Relaxed structures: Ni3Cu2Ga

One point defect at a time was put into Ni3Cu2Ga: Ni vacancy (next to 6 Cu, 2 Ga and 4 Ni); Ga-on-Cu antisite. The perfect cell has 36 atoms. Its lattice was held, and the atoms relaxed.

A neutral Ni vacancy (next to 6 Cu, 2 Ga and 4 Ni) in Ni3Cu2Ga (Cmmm), 36-atom cell, relaxed in r2SCAN:
35
Lattice="-3.6743 0 6.6915 5.5114 -5.4511 0 5.5114 5.4511 0" pbc="T T T"
Ni 3.703 -3.661 0.004
Ni 5.503 -1.808 0.009
Ni 3.672 0.012 0.005
Ni 7.349 0.008 0
Ni 1.837 1.791 0
Cu 3.647 -1.846 1.641
Ga 1.834 -0.035 1.639
Cu 7.345 1.88 1.617
Cu 5.536 3.604 1.627
Cu 5.519 -3.605 1.687
Cu 7.353 -1.85 1.672
Ga 5.521 0.003 1.683
Ga 9.181 -0.007 1.677
Cu 3.672 1.857 1.678
Ni 3.664 -3.638 3.331
Ni 1.83 -1.813 3.331
Ni 5.511 -1.808 3.346
Ni 0 -0.014 3.346
Ni 3.667 0.007 3.335
Ni 5.511 1.833 3.346
Ni 7.356 0.007 3.357
Ni 1.848 1.813 3.36
Ni 3.682 3.638 3.36
Cu 1.84 -3.594 5.014
Cu 3.67 -1.85 5.02
Ga 1.842 -0.007 5.015
Ga 5.502 0.003 5.008
Cu -0.008 1.846 5.005
Cu -0.024 -1.847 5.065
Ga -1.834 -0.035 5.052
Cu 3.678 1.88 5.074
Cu 1.865 3.605 5.051
Ni 1.839 -5.439 6.686
Ni 5.52 -1.808 6.683
Ni 1.809 1.79 6.687

A neutral Ni vacancy (next to 6 Cu, 2 Ga and 4 Ni) in Ni3Cu2Ga (Cmmm), 36-atom cell, relaxed in PBEsol:
35
Lattice="-3.6557 0 6.7041 5.4836 -5.4265 0 5.4836 5.4265 0" pbc="T T T"
Ni 3.683 -3.64 0.004
Ni 5.477 -1.803 0.008
Ni 3.658 0.012 0.006
Ni 7.311 0.009 0
Ni 1.828 1.786 0
Cu 3.63 -1.837 1.644
Ga 1.824 -0.04 1.639
Cu 7.308 1.873 1.619
Cu 5.506 3.589 1.631
Cu 5.491 -3.59 1.689
Cu 7.316 -1.841 1.676
Ga 5.494 0.003 1.687
Ga 9.134 -0.006 1.681
Cu 3.653 1.847 1.681
Ni 3.646 -3.62 3.339
Ni 1.821 -1.808 3.338
Ni 3.648 0.007 3.341
Ni 5.484 -1.804 3.352
Ni 0 -0.014 3.352
Ni 7.319 0.007 3.363
Ni 1.838 1.807 3.365
Ni 5.484 1.828 3.352
Ni 3.662 3.619 3.366
Cu 1.831 -3.579 5.023
Cu 3.652 -1.841 5.028
Ga 1.833 -0.006 5.023
Ga 5.474 0.003 5.017
Cu -0.008 1.836 5.015
Cu -0.023 -1.837 5.074
Ga -1.824 -0.04 5.066
Cu 3.659 1.873 5.085
Cu 1.853 3.589 5.06
Ni 1.826 -5.414 6.698
Ni 5.49 -1.803 6.696
Ni 1.8 1.786 6.7

A neutral Ni vacancy (next to 6 Cu, 2 Ga and 4 Ni) in Ni3Cu2Ga (Cmmm), 36-atom cell, relaxed in r2SCAN+rVV10:
35
Lattice="-3.6592 0 6.6729 5.4888 -5.4288 0 5.4888 5.4288 0" pbc="T T T"
Ni 3.687 -3.643 0.004
Ni 5.482 -1.802 0.009
Ni 3.658 0.011 0.006
Ni 7.318 0.007 0
Ni 1.83 1.786 0
Cu 3.631 -1.838 1.636
Ga 1.826 -0.038 1.632
Cu 7.315 1.874 1.611
Cu 5.514 3.591 1.621
Cu 5.496 -3.592 1.682
Cu 7.323 -1.842 1.668
Ga 5.498 0.003 1.679
Ga 9.143 -0.007 1.672
Cu 3.657 1.848 1.672
Ni 3.649 -3.623 3.323
Ni 1.822 -1.807 3.324
Ni 5.489 -1.802 3.336
Ni 0 -0.015 3.336
Ni 3.652 0.007 3.326
Ni 7.326 0.007 3.347
Ni 1.84 1.806 3.35
Ni 5.489 1.828 3.336
Ni 3.667 3.622 3.349
Cu 1.832 -3.581 5.001
Cu 3.655 -1.842 5.005
Ga -1.826 -0.038 5.04
Ga 1.835 -0.007 5.001
Ga 5.479 0.003 4.994
Cu -0.007 1.837 4.991
Cu 1.858 3.591 5.037
Cu -0.025 -1.838 5.052
Cu 3.663 1.874 5.062
Ni 1.831 -5.418 6.667
Ni 5.496 -1.802 6.664
Ni 1.802 1.786 6.669

A neutral Ga-on-Cu antisite in Ni3Cu2Ga (Cmmm), 36-atom cell, relaxed in r2SCAN:
36
Lattice="-3.6743 0 6.6915 5.5114 -5.4511 0 5.5114 5.4511 0" pbc="T T T"
Ni 3.679 -3.65 0.022
Ni 7.353 0 0.049
Ni 5.511 1.809 0.022
Cu 5.524 -3.607 1.677
Cu 7.349 -1.867 1.673
Cu 3.692 -1.822 1.669
Ga 5.456 -0.05 1.667
Ga 9.241 -0.05 1.679
Ga 1.837 0.02 1.673
Cu 3.661 1.844 1.669
Ga 7.349 1.899 1.673
Cu 5.494 3.629 1.677
Ni 3.675 -3.642 3.324
Ni 1.838 -1.793 3.347
Ni 7.344 0 3.297
Ni 5.507 1.801 3.324
Ni 5.513 -1.812 3.355
Ni 0.011 0.004 3.37
Ni 3.668 0.006 3.361
Ni 1.841 1.809 3.363
Ni 3.671 3.629 3.36
Cu 1.833 -3.609 5.005
Cu 0 -1.858 5.019
Cu 3.674 -1.844 5.018
Ga -1.847 0.004 4.998
Ga 1.847 0.004 5.039
Ga 5.511 0.003 5.019
Cu 3.679 1.842 5.032
Cu 0 1.853 5.019
Cu 1.837 3.607 5.019
Ni 1.843 -5.445 6.676
Ni 3.67 -3.642 6.674
Ni -1.838 -1.793 6.69
Ni 1.84 -1.822 6.678
Ni 5.51 -1.812 6.682
Ni -0.011 0.004 6.667

A neutral Ga-on-Cu antisite in Ni3Cu2Ga (Cmmm), 36-atom cell, relaxed in PBEsol:
36
Lattice="-3.6557 0 6.7041 5.4836 -5.4265 0 5.4836 5.4265 0" pbc="T T T"
Ni 3.661 -3.631 0.021
Ni 7.315 0 0.048
Ni 5.482 1.803 0.021
Cu 5.496 -3.591 1.68
Cu 7.311 -1.857 1.676
Cu 3.673 -1.814 1.672
Ga 5.428 -0.051 1.67
Ga 9.195 -0.051 1.682
Ga 1.828 0.019 1.676
Cu 3.643 1.835 1.672
Ga 7.311 1.893 1.676
Cu 5.466 3.612 1.68
Ni 3.657 -3.623 3.331
Ni 7.307 0 3.304
Ni 5.478 1.796 3.331
Ni 1.829 -1.787 3.355
Ni 5.485 -1.807 3.361
Ni 0.011 0.004 3.375
Ni 3.65 0.006 3.367
Ni 1.832 1.803 3.368
Ni 3.653 3.61 3.365
Cu 1.824 -3.594 5.014
Cu 0 -1.849 5.028
Cu 3.656 -1.835 5.028
Ga -1.837 0.005 5.008
Ga 1.837 0.005 5.049
Ga 5.484 0.002 5.028
Cu 0 1.844 5.028
Cu 3.66 1.833 5.042
Cu 1.828 3.591 5.029
Ni 1.834 -5.421 6.689
Ni 3.652 -3.623 6.688
Ni -1.829 -1.787 6.701
Ni 1.831 -1.816 6.691
Ni 5.482 -1.807 6.695
Ni -0.011 0.004 6.681

A neutral Ga-on-Cu antisite in Ni3Cu2Ga (Cmmm), 36-atom cell, relaxed in r2SCAN+rVV10:
36
Lattice="-3.6592 0 6.6729 5.4888 -5.4288 0 5.4888 5.4288 0" pbc="T T T"
Ni 3.664 -3.633 0.021
Ni 7.322 -0.001 0.047
Ni 5.487 1.803 0.021
Cu 5.501 -3.593 1.672
Cu 7.318 -1.859 1.668
Cu 3.677 -1.815 1.665
Ga 1.83 0.019 1.668
Ga 5.435 -0.049 1.662
Ga 9.202 -0.049 1.674
Cu 3.646 1.836 1.664
Ga 7.318 1.89 1.668
Cu 5.471 3.614 1.672
Ni 3.66 -3.626 3.315
Ni 1.831 -1.787 3.338
Ni 5.49 -1.807 3.346
Ni 7.314 -0.001 3.289
Ni 5.484 1.795 3.315
Ni 3.656 3.613 3.35
Ni 0.011 0.004 3.36
Ni 3.653 0.006 3.352
Ni 1.834 1.803 3.354
Cu 1.825 -3.595 4.991
Cu 0 -1.85 5.005
Cu 3.659 -1.836 5.004
Ga -1.839 0.004 4.984
Ga 1.839 0.004 5.025
Ga 5.489 0.003 5.005
Cu 0 1.845 5.005
Cu 3.664 1.834 5.018
Cu 1.829 3.593 5.005
Ni -0.011 0.004 6.65
Ni 1.835 -5.423 6.658
Ni 3.655 -3.626 6.656
Ni -1.831 -1.787 6.671
Ni 1.832 -1.816 6.659
Ni 5.487 -1.807 6.664
